Relaxed structures: Mg6Cd2Zn4Te3S9

In Mg6Cd2Zn4Te3S9, every S atom was replaced by O or Se. Each began in the structure of Mg6Cd2Zn4Te3S9, and the atoms and the lattice relaxed within its symmetry.

Mg6Cd2Zn4Te3Se9 (Pm), held on the lattice of Mg6Cd2Zn4Te3S9, relaxed in PBEsol (VASP):
{"group": "Pm", "cell": {"a": 7.025, "b": 4.078, "c": 20.248, "beta": 96.32}, "sites": [["Cd", "1a", 0.9422, 0, 0.0043], ["Cd", "1b", 0.4783, 0.5, 0.0133], ["Mg", "1a", 0.2357, 0, 0.1808], ["Mg", "1a", 0.575, 0, 0.6707], ["Mg", "1a", 0.8823, 0, 0.3375], ["Mg", "1b", 0.1134, 0.5, 0.6688], ["Mg", "1b", 0.4217, 0.5, 0.3376], ["Mg", "1b", 0.7377, 0.5, 0.1759], ["Se", "1a", 0.2407, 0, 0.6168], ["Se", "1a", 0.544, 0, 0.2817], ["Se", "1a", 0.5804, 0, 0.7942], ["Se", "1a", 0.8789, 0, 0.46], ["Se", "1a", 0.8865, 0, 0.1271], ["Se", "1b", 0.0803, 0.5, 0.7915], ["Se", "1b", 0.374, 0.5, 0.4589], ["Se", "1b", 0.389, 0.5, 0.1335], ["Se", "1b", 0.773, 0.5, 0.9481], ["Te", "1a", 0.2778, 0, 0.9532], ["Te", "1b", 0.0523, 0.5, 0.279], ["Te", "1b", 0.7483, 0.5, 0.6191], ["Zn", "1a", 0.224, 0, 0.4975], ["Zn", "1a", 0.256, 0, 0.8276], ["Zn", "1b", 0.7182, 0.5, 0.4937], ["Zn", "1b", 0.7572, 0.5, 0.8296]]}
